Relaxed structures: Ta2NbV3N6

One point defect at a time was put into Ta2NbV3N6: V vacancy (3-fold site); Ta vacancy (site 2 of 2); V-on-Ta antisite (site 2 of 2). The perfect cell has 36 atoms. Its lattice was held, and the atoms relaxed.

Ta2NbV3N6 (P-6), relaxed in r2SCAN:
{"group": "P-6", "cell": {"a": 5.061, "c": 5.656}, "sites": [["N", "6l", 0.0452, 0.3386, 0.2557], ["Nb", "1a", 0, 0, 0], ["Ta", "1b", 0, 0, 0.5], ["Ta", "1c", "1/3", "2/3", 0], ["V", "1d", "1/3", "2/3", 0.5], ["V", "2i", "2/3", "1/3", 0.2518]]}

Ta2NbV3N6 (P-6), relaxed in r2SCAN+D3(BJ)-ATM:
{"group": "P-6", "cell": {"a": 5.05, "c": 5.645}, "sites": [["N", "6l", 0.0454, 0.7066, 0.2556], ["Nb", "1a", 0, 0, 0], ["Ta", "1b", 0, 0, 0.5], ["Ta", "1c", "1/3", "2/3", 0], ["V", "1d", "1/3", "2/3", 0.5], ["V", "2i", "2/3", "1/3", 0.2506]]}

A neutral V vacancy (3-fold site) in Ta2NbV3N6 (P-6), 36-atom cell, relaxed in r2SCAN:
{"group": "R3", "cell": {"a": 8.765, "c": 16.969}, "sites": [["N", "9b", 0.0744, 0.5403, 0.7481], ["N", "9b", 0.0799, 0.5428, 0.4149], ["N", "9b", 0.0822, 0.5433, 0.0811], ["N", "9b", 0.0835, 0.5445, 0.2518], ["N", "9b", 0.0844, 0.5444, 0.9184], ["N", "9b", 0.0854, 0.5459, 0.5857], ["Nb", "9b", 0.0017, 0.334, 0.1663], ["Ta", "9b", 0.0013, 0.3362, 0.6678], ["Ta", "9b", 0.002, 0.6681, 0.1658], ["V", "3a", 0, 0, 0.2569], ["V", "3a", 0, 0, 0.4137], ["V", "3a", 0, 0, 0.5848], ["V", "3a", 0, 0, 0.7514], ["V", "3a", 0, 0, 0.9092], ["V", "9b", 0.0004, 0.6691, 0.3341]]}

A neutral V vacancy (3-fold site) in Ta2NbV3N6 (P-6), 36-atom cell, relaxed in PBEsol:
{"group": "R3", "cell": {"a": 8.721, "c": 16.879}, "sites": [["N", "9b", 0.0749, 0.5409, 0.4147], ["N", "9b", 0.0796, 0.5429, 0.0816], ["N", "9b", 0.0818, 0.5433, 0.7477], ["N", "9b", 0.0828, 0.5444, 0.9185], ["N", "9b", 0.0835, 0.5442, 0.5853], ["N", "9b", 0.0843, 0.5456, 0.2524], ["Nb", "9b", 0.0017, 0.3339, 0.8329], ["Ta", "9b", 0.0013, 0.3361, 0.3343], ["Ta", "9b", 0.0019, 0.668, 0.8326], ["V", "3a", 0, 0, 0.0803], ["V", "3a", 0, 0, 0.2518], ["V", "3a", 0, 0, 0.4177], ["V", "3a", 0, 0, 0.5772], ["V", "3a", 0, 0, 0.923], ["V", "9b", 0.0001, 0.6689, 0.0007]]}

A neutral V vacancy (3-fold site) in Ta2NbV3N6 (P-6), 36-atom cell, relaxed in r2SCAN+D3(BJ)-ATM:
{"group": "R3", "cell": {"a": 8.748, "c": 16.935}, "sites": [["N", "9b", 0.0751, 0.5407, 0.7481], ["N", "9b", 0.0799, 0.5429, 0.4149], ["N", "9b", 0.0822, 0.5433, 0.0811], ["N", "9b", 0.0834, 0.5445, 0.2518], ["N", "9b", 0.0843, 0.5444, 0.9185], ["N", "9b", 0.0853, 0.5459, 0.5858], ["Nb", "9b", 0.0017, 0.3339, 0.1663], ["Ta", "9b", 0.0013, 0.3363, 0.6678], ["Ta", "9b", 0.002, 0.6681, 0.1658], ["V", "3a", 0, 0, 0.2567], ["V", "3a", 0, 0, 0.4137], ["V", "3a", 0, 0, 0.5848], ["V", "3a", 0, 0, 0.7513], ["V", "3a", 0, 0, 0.9093], ["V", "9b", 0.0004, 0.669, 0.3341]]}

A neutral Ta vacancy (site 2 of 2) in Ta2NbV3N6 (P-6), 36-atom cell, relaxed in r2SCAN:
{"group": "R3", "cell": {"a": 8.765, "c": 16.969}, "sites": [["N", "9b", 0.0822, 0.8768, 0.5845], ["N", "9b", 0.0824, 0.8764, 0.4151], ["N", "9b", 0.0855, 0.8768, 0.7499], ["N", "9b", 0.0862, 0.8764, 0.9173], ["N", "9b", 0.0872, 0.8773, 0.2546], ["N", "9b", 0.0877, 0.8772, 0.0785], ["Nb", "9b", 0.0065, 0.6823, 0.1666], ["Ta", "3a", 0, 0, 0.499], ["Ta", "3a", 0, 0, 0.8345], ["Ta", "9b", 0.0016, 0.6673, 0.3333], ["V", "3a", 0, 0, 0.0041], ["V", "3a", 0, 0, 0.3293], ["V", "3a", 0, 0, 0.6672], ["V", "9b", 0.0033, 0.3345, 0.0804], ["V", "9b", 0.004, 0.3345, 0.2529]]}

A neutral Ta vacancy (site 2 of 2) in Ta2NbV3N6 (P-6), 36-atom cell, relaxed in PBEsol:
{"group": "R3", "cell": {"a": 8.721, "c": 16.879}, "sites": [["N", "9b", 0.0816, 0.8768, 0.9179], ["N", "9b", 0.0818, 0.8764, 0.7483], ["N", "9b", 0.0848, 0.877, 0.0829], ["N", "9b", 0.0856, 0.8767, 0.251], ["N", "9b", 0.0859, 0.8778, 0.5877], ["N", "9b", 0.0864, 0.8777, 0.4122], ["Nb", "9b", 0.0055, 0.6813, 0.4999], ["Ta", "3a", 0, 0, 0.1678], ["Ta", "3a", 0, 0, 0.8324], ["Ta", "9b", 0.0014, 0.6672, 0.6667], ["V", "3a", 0, 0, 0.0004], ["V", "3a", 0, 0, 0.3373], ["V", "3a", 0, 0, 0.6628], ["V", "9b", 0.0032, 0.3341, 0.4138], ["V", "9b", 0.0039, 0.334, 0.5861]]}

A neutral Ta vacancy (site 2 of 2) in Ta2NbV3N6 (P-6), 36-atom cell, relaxed in r2SCAN+D3(BJ)-ATM:
{"group": "R3", "cell": {"a": 8.748, "c": 16.935}, "sites": [["N", "9b", 0.0822, 0.8768, 0.5845], ["N", "9b", 0.0823, 0.8764, 0.4151], ["N", "9b", 0.0855, 0.8768, 0.7499], ["N", "9b", 0.0862, 0.8764, 0.9174], ["N", "9b", 0.0869, 0.8775, 0.2545], ["N", "9b", 0.0875, 0.8774, 0.0785], ["Nb", "9b", 0.0064, 0.6822, 0.1666], ["Ta", "3a", 0, 0, 0.499], ["Ta", "3a", 0, 0, 0.8345], ["Ta", "9b", 0.0016, 0.6673, 0.3333], ["V", "3a", 0, 0, 0.0039], ["V", "3a", 0, 0, 0.3294], ["V", "3a", 0, 0, 0.6672], ["V", "9b", 0.0034, 0.3345, 0.0802], ["V", "9b", 0.0041, 0.3344, 0.253]]}

A neutral V-on-Ta antisite (site 2 of 2) in Ta2NbV3N6 (P-6), 36-atom cell, relaxed in r2SCAN:
{"group": "R3", "cell": {"a": 8.765, "c": 16.969}, "sites": [["N", "9b", 0.0822, 0.8795, 0.2506], ["N", "9b", 0.0822, 0.877, 0.4145], ["N", "9b", 0.0824, 0.8767, 0.5851], ["N", "9b", 0.0827, 0.8799, 0.0828], ["N", "9b", 0.0833, 0.877, 0.7483], ["N", "9b", 0.0836, 0.8776, 0.9187], ["Nb", "9b", 0.0012, 0.6712, 0.1667], ["Ta", "3a", 0, 0, 0.4997], ["Ta", "3a", 0, 0, 0.8336], ["Ta", "9b", 0.0001, 0.666, 0.6667], ["V", "3a", 0, 0, 0.0019], ["V", "3a", 0, 0, 0.1667], ["V", "3a", 0, 0, 0.3315], ["V", "3a", 0, 0, 0.6667], ["V", "9b", 0.0005, 0.3344, 0.7488], ["V", "9b", 0.0006, 0.3348, 0.9179]]}

A neutral V-on-Ta antisite (site 2 of 2) in Ta2NbV3N6 (P-6), 36-atom cell, relaxed in PBEsol:
{"group": "R3", "cell": {"a": 8.721, "c": 16.879}, "sites": [["N", "9b", 0.0812, 0.8798, 0.5837], ["N", "9b", 0.0816, 0.877, 0.7477], ["N", "9b", 0.0817, 0.8766, 0.9185], ["N", "9b", 0.0817, 0.8802, 0.4164], ["N", "9b", 0.0826, 0.877, 0.0815], ["N", "9b", 0.083, 0.8778, 0.2521], ["Nb", "9b", 0.0008, 0.6708, 0.5], ["Ta", "3a", 0, 0, 0.1669], ["Ta", "3a", 0, 0, 0.833], ["Ta", "9b", 0.0001, 0.6657, 0], ["V", "3a", 0, 0, 0.3352], ["V", "3a", 0, 0, 0.5], ["V", "3a", 0, 0, 0.6649], ["V", "3a", 0, 0, 0.9999], ["V", "9b", 0.0005, 0.3327, 0.4153], ["V", "9b", 0.0007, 0.3349, 0.2514]]}

A neutral V-on-Ta antisite (site 2 of 2) in Ta2NbV3N6 (P-6), 36-atom cell, relaxed in r2SCAN+D3(BJ)-ATM:
{"group": "R3", "cell": {"a": 8.748, "c": 16.935}, "sites": [["N", "9b", 0.082, 0.8796, 0.2506], ["N", "9b", 0.0821, 0.877, 0.4145], ["N", "9b", 0.0823, 0.8767, 0.5851], ["N", "9b", 0.0825, 0.88, 0.0829], ["N", "9b", 0.0832, 0.877, 0.7483], ["N", "9b", 0.0835, 0.8777, 0.9187], ["Nb", "9b", 0.0012, 0.6711, 0.1667], ["Ta", "3a", 0, 0, 0.4997], ["Ta", "3a", 0, 0, 0.8336], ["Ta", "9b", 0.0001, 0.6659, 0.6667], ["V", "3a", 0, 0, 0.0018], ["V", "3a", 0, 0, 0.1667], ["V", "3a", 0, 0, 0.3315], ["V", "3a", 0, 0, 0.6666], ["V", "9b", 0.0005, 0.3344, 0.7491], ["V", "9b", 0.0006, 0.3349, 0.9176]]}
